Relaxed structures: GaAl5P3Sb3

In GaAl5P3Sb3, one P atom in 6 (site 2 of 2) was replaced by N or Ge. All runs used one cell of 24 atoms, in which the atoms and the lattice relaxed.

GaAl5P3Sb3 (Pmm2), relaxed in HSE06:
{"group": "Pmm2", "cell": {"a": 4.105, "b": 12.411, "c": 5.767}, "sites": [["Al", "1c", 0.5, 0, 0.5211], ["Al", "2g", 0, 0.1465, 0.0236], ["Al", "2h", 0.5, 0.3116, 0.4727], ["Ga", "1b", 0, 0.5, 0.9759], ["P", "1a", 0, 0, 0.7547], ["P", "2h", 0.5, 0.1487, 0.2525], ["Sb", "1d", 0.5, 0.5, 0.2494], ["Sb", "2g", 0, 0.3174, 0.7506]]}

N substituting for P (site 2 of 2) in GaAl5P3Sb3 (Pmm2), 1 in 6, relaxed in r2SCAN:
24
Lattice="-4.0341 -0.0046 -5.6211 4.0341 -0.0046 -5.6211 0 -12.2993 -0.01" pbc="T T T"
Al -0.017 -1.745 -11.152
Al -2.017 -12.252 -8.311
P -0.005 -12.176 -7.003
Sb 0.02 -8.499 -7.003
Sb 0.001 -3.906 -7.024
Ga 0.008 -6.195 -5.813
Al 0.017 -1.741 -5.531
Al -3.745 -10.503 -5.28
Al -0.289 -10.503 -5.28
N -2.017 -10.51 -4.159
P 2.017 -10.471 -4.245
Sb -2.017 -6.318 -4.193
Sb 2.017 -6.167 -4.207
P 2.017 -1.792 -4.21
P -2.017 -1.716 -4.212
Al -2.017 -8.861 -3.094
Al 2.017 -8.504 -2.974
Al -2.017 -3.833 -3.033
Al 2.017 -3.819 -3.013
Al -2.017 -12.008 -2.846
P 0.005 -12.172 -1.382
Sb -0.02 -8.495 -1.382
Sb -0.001 -3.902 -1.403
Ga -0.008 -6.19 -0.192

N substituting for P (site 2 of 2) in GaAl5P3Sb3 (Pmm2), 1 in 6, relaxed in PBEsol:
24
Lattice="-4.0223 -0.0052 -5.5865 4.0223 -0.0052 -5.5865 0 -12.2775 -0.0111" pbc="T T T"
Al -0.016 -1.729 -11.084
Al -2.011 -12.223 -8.259
P -0.001 -12.141 -6.968
Sb 0.02 -8.496 -6.952
Sb 0.001 -3.896 -6.977
Ga 0.007 -6.187 -5.786
Al 0.016 -1.724 -5.497
Al -3.727 -10.494 -5.229
Al -0.295 -10.494 -5.229
P 2.011 -10.465 -4.247
Sb -2.011 -6.317 -4.154
Sb 2.011 -6.163 -4.175
P 2.011 -1.778 -4.186
P -2.011 -1.701 -4.183
N -2.011 -10.501 -4.134
Al -2.011 -8.853 -3.08
Al 2.011 -8.507 -2.968
Al -2.011 -3.824 -3.03
Al 2.011 -3.809 -3.007
Al -2.011 -11.982 -2.817
P 0.001 -12.136 -1.381
Sb -0.02 -8.491 -1.366
Sb -0.001 -3.89 -1.391
Ga -0.007 -6.182 -0.2

N substituting for P (site 2 of 2) in GaAl5P3Sb3 (Pmm2), 1 in 6, relaxed in HSE06:
24
Lattice="-4.0311 -0.0045 -5.6169 4.0311 -0.0045 -5.6169 0 -12.2804 -0.0098" pbc="T T T"
Al -0.017 -1.742 -11.144
Al -2.016 -12.232 -8.303
P -0.005 -12.156 -6.998
Sb 0.018 -8.492 -6.998
Sb 0 -3.896 -7.022
Ga 0.009 -6.185 -5.811
Al 0.017 -1.738 -5.527
Al -3.738 -10.487 -5.276
Al -0.294 -10.487 -5.276
N -2.016 -10.493 -4.156
P 2.016 -10.456 -4.243
Sb -2.016 -6.315 -4.187
Sb 2.016 -6.157 -4.202
P 2.016 -1.785 -4.207
P -2.016 -1.713 -4.208
Al -2.016 -8.849 -3.086
Al 2.016 -8.49 -2.973
Al -2.016 -3.832 -3.029
Al 2.016 -3.812 -3.012
Al -2.016 -11.986 -2.842
P 0.005 -12.151 -1.381
Sb -0.018 -8.487 -1.381
Sb 0 -3.891 -1.405
Ga -0.009 -6.18 -0.194

Ge substituting for P (site 2 of 2) in GaAl5P3Sb3 (Pmm2), 1 in 6, relaxed in r2SCAN:
24
Lattice="-4.0448 -0.0047 -5.8723 4.0448 -0.0047 -5.8723 0 -12.5062 -0.0101" pbc="T T T"
Al -0.016 -10.722 -11.634
Al 0.014 -1.825 -11.592
Al -2.022 -12.511 -8.683
Al 2.022 -0.033 -8.678
Sb 0.018 -8.53 -7.319
Sb 0.001 -3.965 -7.31
P 0.009 -0.041 -7.308
Ga -0.015 -6.256 -6.059
Al 0.016 -10.717 -5.762
Al -0.014 -1.821 -5.72
Ge -2.022 -10.654 -4.397
P 2.022 -10.66 -4.396
Sb 2.022 -6.251 -4.399
Sb -2.022 -6.198 -4.384
P -2.022 -1.884 -4.37
P 2.022 -1.858 -4.376
Al -2.022 -8.571 -3.174
Al 2.022 -8.636 -3.136
Al -2.022 -3.875 -3.111
Al 2.022 -3.885 -3.115
Sb -0.018 -8.525 -1.447
Sb -0.001 -3.961 -1.437
P -0.009 -0.036 -1.436
Ga 0.015 -6.251 -0.187

Ge substituting for P (site 2 of 2) in GaAl5P3Sb3 (Pmm2), 1 in 6, relaxed in PBEsol:
24
Lattice="-4.0234 -0.0055 -5.8667 4.0234 -0.0055 -5.8667 0 -12.477 -0.0117" pbc="T T T"
Al -0.018 -10.706 -11.627
Al 0.015 -1.817 -11.577
Al -2.012 -12.482 -8.673
Al 2.012 -0.037 -8.664
Sb 0.021 -8.516 -7.309
Sb 0 -3.951 -7.296
P 0.011 -0.045 -7.306
Ga -0.017 -6.243 -6.058
Al 0.018 -10.701 -5.761
Al -0.015 -1.811 -5.711
Ge -2.012 -10.639 -4.397
P 2.012 -10.644 -4.396
Sb -2.012 -6.18 -4.375
Sb 2.012 -6.237 -4.391
P -2.012 -1.87 -4.365
P 2.012 -1.845 -4.372
Al -2.012 -8.554 -3.181
Al 2.012 -8.621 -3.139
Al -2.012 -3.86 -3.11
Al 2.012 -3.872 -3.119
Sb -0.021 -8.51 -1.442
Sb 0 -3.946 -1.429
P -0.011 -0.039 -1.439
Ga 0.017 -6.237 -0.192

Ge substituting for P (site 2 of 2) in GaAl5P3Sb3 (Pmm2), 1 in 6, relaxed in HSE06:
24
Lattice="-4.0737 -0.004 -5.8322 4.0737 -0.004 -5.8322 0 -12.4988 -0.0084" pbc="T T T"
Al -0.033 -10.707 -11.559
Al 0.011 -1.827 -11.514
Al -2.037 -12.503 -8.622
Al 2.037 -0.039 -8.625
Sb 0.015 -8.527 -7.276
Sb 0.001 -3.969 -7.261
P 0.009 -0.038 -7.261
Ga -0.007 -6.257 -6.008
Al 0.033 -10.703 -5.727
Al -0.011 -1.823 -5.682
Ge -2.037 -10.63 -4.369
P 2.037 -10.648 -4.363
Sb 2.037 -6.25 -4.361
Sb -2.037 -6.193 -4.353
P -2.037 -1.889 -4.347
P 2.037 -1.861 -4.348
Al 2.037 -8.625 -3.1
Al -2.037 -8.543 -3.141
Al -2.037 -3.876 -3.086
Al 2.037 -3.888 -3.089
Sb -0.015 -8.523 -1.444
Sb -0.001 -3.965 -1.428
P -0.009 -0.034 -1.429
Ga 0.007 -6.253 -0.176
